Relaxed structures: NaLiMg2F6

Biaxial strain was applied to NaLiMg2F6 in the (100) plane. Positive strain is tensile. Indices refer to the conventional cell of the ordered crystal (Amm2). The atoms and the rest of the lattice relaxed, so that the only stress is the imposed one.

NaLiMg2F6 (Amm2), unstable to distortion according to a learned potential, relaxed in r2SCAN (VASP):
{"group": "Amm2", "cell": {"a": 7.252, "b": 2.94, "c": 9.608}, "sites": [["F", "2a", 0, 0, 0.0711], ["F", "2b", 0.5, 0, 0.9083], ["F", "4c", 0.1942, 0, 0.3702], ["F", "4c", 0.3177, 0, 0.6298], ["Li", "2b", 0.5, 0, 0.2719], ["Mg", "4c", 0.2543, 0, 0.0009], ["Na", "2a", 0, 0, 0.7469]]}

NaLiMg2F6 (Amm2), unstable to distortion according to a learned potential, relaxed in PBEsol+D3 (SIESTA):
{"group": "Amm2", "cell": {"a": 7.296, "b": 2.95, "c": 9.679}, "sites": [["F", "2a", 0, 0, 0.0728], ["F", "2b", 0.5, 0, 0.9062], ["F", "4c", 0.1944, 0, 0.3698], ["F", "4c", 0.3199, 0, 0.6317], ["Li", "2b", 0.5, 0, 0.2668], ["Mg", "4c", 0.2554, 0, 0.0011], ["Na", "2a", 0, 0, 0.7491]]}

NaLiMg2F6 (Amm2), -2% biaxial strain in the (100) plane, relaxed in r2SCAN (VASP):
{"group": "Amm2", "cell": {"a": 7.32, "b": 2.879, "c": 9.409}, "sites": [["F", "2a", 0, 0, 0.0705], ["F", "2b", 0.5, 0, 0.9085], ["F", "4c", 0.1931, 0, 0.3687], ["F", "4c", 0.3207, 0, 0.6329], ["Li", "2b", 0.5, 0, 0.2658], ["Mg", "4c", 0.255, 0, 0.0011], ["Na", "2a", 0, 0, 0.7497]]}

NaLiMg2F6 (Amm2), -2% biaxial strain in the (100) plane, relaxed in PBEsol (VASP):
{"group": "Amm2", "cell": {"a": 7.356, "b": 2.901, "c": 9.511}, "sites": [["F", "2a", 0, 0, 0.07], ["F", "2b", 0.5, 0, 0.9083], ["F", "4c", 0.1941, 0, 0.3693], ["F", "4c", 0.3204, 0, 0.6322], ["Li", "2b", 0.5, 0, 0.2674], ["Mg", "4c", 0.2552, 0, 0.0012], ["Na", "2a", 0, 0, 0.749]]}

NaLiMg2F6 (Amm2), -2% biaxial strain in the (100) plane, relaxed in PBEsol+D3 (SIESTA):
{"group": "Amm2", "cell": {"a": 7.364, "b": 2.891, "c": 9.482}, "sites": [["F", "2a", 0, 0, 0.0711], ["F", "2b", 0.5, 0, 0.9073], ["F", "4c", 0.194, 0, 0.3676], ["F", "4c", 0.3221, 0, 0.6348], ["Li", "2b", 0.5, 0, 0.2633], ["Mg", "4c", 0.2559, 0, 0.0013], ["Na", "2a", 0, 0, 0.7511]]}

NaLiMg2F6 (Amm2), -1% biaxial strain in the (100) plane, relaxed in r2SCAN (VASP):
{"group": "Amm2", "cell": {"a": 7.283, "b": 2.909, "c": 9.505}, "sites": [["F", "2a", 0, 0, 0.0712], ["F", "2b", 0.5, 0, 0.9082], ["F", "4c", 0.1933, 0, 0.3698], ["F", "4c", 0.3194, 0, 0.6316], ["Li", "2b", 0.5, 0, 0.2673], ["Mg", "4c", 0.2547, 0, 0.001], ["Na", "2a", 0, 0, 0.7484]]}

NaLiMg2F6 (Amm2), -1% biaxial strain in the (100) plane, relaxed in PBEsol (VASP):
{"group": "Amm2", "cell": {"a": 7.322, "b": 2.93, "c": 9.608}, "sites": [["F", "2a", 0, 0, 0.0705], ["F", "2b", 0.5, 0, 0.908], ["F", "4c", 0.1946, 0, 0.3701], ["F", "4c", 0.319, 0, 0.6306], ["Li", "2b", 0.5, 0, 0.2699], ["Mg", "4c", 0.2548, 0, 0.0011], ["Na", "2a", 0, 0, 0.7479]]}

NaLiMg2F6 (Amm2), -1% biaxial strain in the (100) plane, relaxed in PBEsol+D3 (SIESTA):
{"group": "Amm2", "cell": {"a": 7.327, "b": 2.92, "c": 9.579}, "sites": [["F", "2a", 0, 0, 0.0722], ["F", "2b", 0.5, 0, 0.9065], ["F", "4c", 0.194, 0, 0.3688], ["F", "4c", 0.3213, 0, 0.6333], ["Li", "2b", 0.5, 0, 0.2644], ["Mg", "4c", 0.2556, 0, 0.0012], ["Na", "2a", 0, 0, 0.7503]]}

NaLiMg2F6 (Amm2), +1% biaxial strain in the (100) plane, relaxed in r2SCAN (VASP):
{"group": "Amm2", "cell": {"a": 7.224, "b": 2.968, "c": 9.698}, "sites": [["F", "2a", 0, 0, 0.0717], ["F", "2b", 0.5, 0, 0.9081], ["F", "4c", 0.1946, 0, 0.371], ["F", "4c", 0.3166, 0, 0.6284], ["Li", "2b", 0.5, 0, 0.2735], ["Mg", "4c", 0.2541, 0, 0.0009], ["Na", "2a", 0, 0, 0.7462]]}

NaLiMg2F6 (Amm2), +1% biaxial strain in the (100) plane, relaxed in PBEsol (VASP):
{"group": "Amm2", "cell": {"a": 7.26, "b": 2.99, "c": 9.802}, "sites": [["F", "2a", 0, 0, 0.0711], ["F", "2b", 0.5, 0, 0.9079], ["F", "4c", 0.196, 0, 0.3715], ["F", "4c", 0.3162, 0, 0.6274], ["Li", "2b", 0.5, 0, 0.2759], ["Mg", "4c", 0.2543, 0, 0.001], ["Na", "2a", 0, 0, 0.7453]]}

NaLiMg2F6 (Amm2), +1% biaxial strain in the (100) plane, relaxed in PBEsol+D3 (SIESTA):
{"group": "Amm2", "cell": {"a": 7.263, "b": 2.979, "c": 9.772}, "sites": [["F", "2a", 0, 0, 0.0733], ["F", "2b", 0.5, 0, 0.9058], ["F", "4c", 0.1947, 0, 0.3706], ["F", "4c", 0.3188, 0, 0.6304], ["Li", "2b", 0.5, 0, 0.2688], ["Mg", "4c", 0.2552, 0, 0.001], ["Na", "2a", 0, 0, 0.748]]}

NaLiMg2F6 (Amm2), +2% biaxial strain in the (100) plane, relaxed in r2SCAN (VASP):
{"group": "Amm2", "cell": {"a": 7.197, "b": 2.997, "c": 9.794}, "sites": [["F", "2a", 0, 0, 0.0718], ["F", "2b", 0.5, 0, 0.9081], ["F", "4c", 0.1954, 0, 0.3716], ["F", "4c", 0.3151, 0, 0.6268], ["Li", "2b", 0.5, 0, 0.2766], ["Mg", "4c", 0.2538, 0, 0.0008], ["Na", "2a", 0, 0, 0.745]]}

NaLiMg2F6 (Amm2), +2% biaxial strain in the (100) plane, relaxed in PBEsol (VASP):
{"group": "Amm2", "cell": {"a": 7.233, "b": 3.019, "c": 9.899}, "sites": [["F", "2a", 0, 0, 0.0711], ["F", "2b", 0.5, 0, 0.908], ["F", "4c", 0.197, 0, 0.372], ["F", "4c", 0.3147, 0, 0.6257], ["Li", "2b", 0.5, 0, 0.2796], ["Mg", "4c", 0.254, 0, 0.0009], ["Na", "2a", 0, 0, 0.7439]]}

NaLiMg2F6 (Amm2), +2% biaxial strain in the (100) plane, relaxed in PBEsol+D3 (SIESTA):
{"group": "Amm2", "cell": {"a": 7.235, "b": 3.009, "c": 9.869}, "sites": [["F", "2a", 0, 0, 0.0738], ["F", "2b", 0.5, 0, 0.9057], ["F", "4c", 0.1952, 0, 0.3714], ["F", "4c", 0.3177, 0, 0.6288], ["Li", "2b", 0.5, 0, 0.2715], ["Mg", "4c", 0.2549, 0, 0.001], ["Na", "2a", 0, 0, 0.7468]]}

NaLiMg2F6 (Amm2), +2% biaxial strain in the (100) plane, other dimensions held, relaxed in r2SCAN (VASP):
{"group": "Amm2", "cell": {"a": 7.252, "b": 2.997, "c": 9.794}, "sites": [["F", "2a", 0, 0, 0.0713], ["F", "2b", 0.5, 0, 0.9086], ["F", "4c", 0.1955, 0, 0.3717], ["F", "4c", 0.315, 0, 0.6267], ["Li", "2b", 0.5, 0, 0.2767], ["Mg", "4c", 0.2537, 0, 0.0008], ["Na", "2a", 0, 0, 0.745]]}

NaLiMg2F6 (Amm2), +2% biaxial strain in the (100) plane, other dimensions held, relaxed in PBEsol (VASP):
{"group": "Amm2", "cell": {"a": 7.289, "b": 3.019, "c": 9.899}, "sites": [["F", "2a", 0, 0, 0.0704], ["F", "2b", 0.5, 0, 0.9086], ["F", "4c", 0.1972, 0, 0.372], ["F", "4c", 0.3143, 0, 0.6254], ["Li", "2b", 0.5, 0, 0.2804], ["Mg", "4c", 0.2538, 0, 0.0009], ["Na", "2a", 0, 0, 0.7439]]}

NaLiMg2F6 (Amm2), +2% biaxial strain in the (100) plane, other dimensions held, relaxed in PBEsol+D3 (SIESTA):
{"group": "Amm2", "cell": {"a": 7.297, "b": 3.009, "c": 9.869}, "sites": [["F", "2a", 0, 0, 0.0731], ["F", "2b", 0.5, 0, 0.9062], ["F", "4c", 0.1954, 0, 0.3714], ["F", "4c", 0.3176, 0, 0.6286], ["Li", "2b", 0.5, 0, 0.272], ["Mg", "4c", 0.2548, 0, 0.001], ["Na", "2a", 0, 0, 0.7468]]}
